Relaxed structures: MgNi2Ga

The Mg and Ga atoms of MgNi2Ga were arranged in different patterns on the sites that they share. All patterns used one cell of 16 atoms with 8 of these sites, and the atoms and the lattice relaxed.

MgNi2Ga (Fm-3m), relaxed in SOGGA (VASP):
{"group": "Fm-3m", "cell": {"a": 5.828}, "sites": [["Ga", "4b", 0, 0, 0.5], ["Mg", "4a", 0, 0, 0], ["Ni", "8c", 0.25, 0.25, 0.25]]}

MgNi2Ga (Fm-3m), relaxed in r2SCAN+rVV10 (our DFT code):
{"group": "Fm-3m", "cell": {"a": 5.831}, "sites": [["Ga", "4b", 0, 0, 0.5], ["Mg", "4a", 0, 0, 0], ["Ni", "8c", 0.25, 0.25, 0.25]]}

MgNi2Ga (Pm-3m), relaxed in PBEsol (our DFT code):
{"group": "Pm-3m", "cell": {"a": 5.879}, "sites": [["Ga", "1b", 0.5, 0.5, 0.5], ["Ga", "3c", 0, 0.5, 0.5], ["Mg", "1a", 0, 0, 0], ["Mg", "3d", 0, 0, 0.5], ["Ni", "8g", 0.2649, 0.2649, 0.2649]]}

MgNi2Ga (Pm-3m), relaxed in SOGGA (VASP):
{"group": "Pm-3m", "cell": {"a": 5.866}, "sites": [["Ga", "1b", 0.5, 0.5, 0.5], ["Ga", "3c", 0, 0.5, 0.5], ["Mg", "1a", 0, 0, 0], ["Mg", "3d", 0, 0, 0.5], ["Ni", "8g", 0.2649, 0.2649, 0.2649]]}

MgNi2Ga (Pm-3m), relaxed in r2SCAN+rVV10 (our DFT code):
{"group": "Pm-3m", "cell": {"a": 5.868}, "sites": [["Ga", "1b", 0.5, 0.5, 0.5], ["Ga", "3c", 0, 0.5, 0.5], ["Mg", "1a", 0, 0, 0], ["Mg", "3d", 0, 0, 0.5], ["Ni", "8g", 0.2643, 0.2643, 0.2643]]}

MgNi2Ga (P42/mmc), relaxed in PBEsol (our DFT code):
{"group": "P4_2/mmc", "cell": {"a": 5.933, "c": 5.744}, "sites": [["Ga", "2b", 0.5, 0.5, 0], ["Ga", "2d", 0, 0.5, 0.5], ["Mg", "2a", 0, 0, 0], ["Mg", "2c", 0, 0.5, 0], ["Ni", "8n", 0.265, 0.265, 0.25]]}

MgNi2Ga (P42/mmc), relaxed in SOGGA (VASP):
{"group": "P4_2/mmc", "cell": {"a": 5.916, "c": 5.74}, "sites": [["Ga", "2b", 0.5, 0.5, 0], ["Ga", "2d", 0, 0.5, 0.5], ["Mg", "2a", 0, 0, 0], ["Mg", "2c", 0, 0.5, 0], ["Ni", "8n", 0.2649, 0.2649, 0.25]]}

MgNi2Ga (P42/mmc), relaxed in r2SCAN+rVV10 (our DFT code):
{"group": "P4_2/mmc", "cell": {"a": 5.928, "c": 5.723}, "sites": [["Ga", "2b", 0.5, 0.5, 0], ["Ga", "2d", 0, 0.5, 0.5], ["Mg", "2a", 0, 0, 0], ["Mg", "2c", 0, 0.5, 0], ["Ni", "8n", 0.2643, 0.2643, 0.25]]}

MgNi2Ga (P4/mmm), relaxed in r2SCAN (our DFT code):
{"group": "P4/mmm", "cell": {"a": 2.906, "c": 6.08}, "sites": [["Ga", "1b", 0, 0, 0.5], ["Mg", "1a", 0, 0, 0], ["Ni", "2h", 0.5, 0.5, 0.2784]]}

MgNi2Ga (P4/mmm), relaxed in PBEsol (our DFT code):
{"group": "P4/mmm", "cell": {"a": 2.903, "c": 6.063}, "sites": [["Ga", "1b", 0, 0, 0.5], ["Mg", "1a", 0, 0, 0], ["Ni", "2h", 0.5, 0.5, 0.279]]}

MgNi2Ga (P4/mmm), relaxed in SOGGA (VASP):
{"group": "P4/mmm", "cell": {"a": 2.893, "c": 6.068}, "sites": [["Ga", "1b", 0, 0, 0.5], ["Mg", "1a", 0, 0, 0], ["Ni", "2h", 0.5, 0.5, 0.279]]}

MgNi2Ga (P4/mmm), relaxed in r2SCAN+rVV10 (our DFT code):
{"group": "P4/mmm", "cell": {"a": 2.894, "c": 6.069}, "sites": [["Ga", "1b", 0, 0, 0.5], ["Mg", "1a", 0, 0, 0], ["Ni", "2h", 0.5, 0.5, 0.2779]]}
